Relaxed structures: C

In a sheet of pure C, one C atom in 32 was replaced by O or F. All runs used one cell of 32 atoms, in which the atoms and the in-plane lattice relaxed.

O substituting for C in a sheet of C, 1 in 32, relaxed in PBE (GPAW):
32
Lattice="9.8667 0 0 -4.9333 8.5448 0 0 0 13.0005" pbc="T T F"
C 4.933 0.001 6.5
O 0 1.424 6.5
C 2.463 1.42 6.5
C 4.933 1.42 6.5
C 7.403 1.42 6.5
C 3.701 2.14 6.5
C 6.166 2.14 6.5
C 1.288 2.168 6.5
C 8.578 2.168 6.5
C -1.228 3.56 6.5
C 1.228 3.56 6.5
C 3.701 3.561 6.5
C 6.165 3.561 6.5
C 0 4.285 6.5
C 2.471 4.271 6.5
C 4.933 4.272 6.5
C 7.396 4.271 6.5
C -2.463 5.699 6.5
C 0 5.694 6.5
C 2.463 5.699 6.5
C 4.933 5.695 6.5
C -1.234 6.408 6.5
C 1.234 6.408 6.5
C 3.703 6.406 6.5
C 6.164 6.406 6.5
C -3.698 7.838 6.5
C -1.235 7.834 6.5
C 1.235 7.834 6.5
C 3.698 7.838 6.5
C -2.456 8.539 6.5
C 2.456 8.539 6.5
C 4.933 8.481 6.5
